Relaxed structures: ZrTi3Si4

In ZrTi3Si4, every Ti atom was replaced by Nb or Ta. Each began in the structure of ZrTi3Si4, and the atoms and the lattice relaxed within its symmetry.

ZrNb3Si4 (Pmm2), unstable to distortion according to a learned potential, relaxed in PBEsol (VASP):
{"group": "Pmm2", "cell": {"a": 3.592, "b": 7.607, "c": 4.67}, "sites": [["Nb", "1a", 0, 0, 0.0381], ["Nb", "1b", 0, 0.5, 0.0362], ["Nb", "1c", 0.5, 0, 0.5363], ["Si", "2g", 0, 0.2435, 0.5694], ["Si", "2h", 0.5, 0.2476, 0.0599], ["Zr", "1d", 0.5, 0.5, 0.5368]]}

ZrTa3Si4 (Pmm2), unstable to distortion according to a learned potential, relaxed in PBEsol (VASP) (doubtful):
{"group": "Pmm2", "cell": {"a": 3.393, "b": 7.891, "c": 4.821}, "sites": [["Si", "2g", 0, 0.2428, 0.6118], ["Si", "2h", 0.5, 0.2498, 0.0955], ["Ta", "1a", 0, 0, 0.9993], ["Ta", "1b", 0, 0.5, 0.9979], ["Ta", "1c", 0.5, 0, 0.4936], ["Zr", "1d", 0.5, 0.5, 0.5007]]}
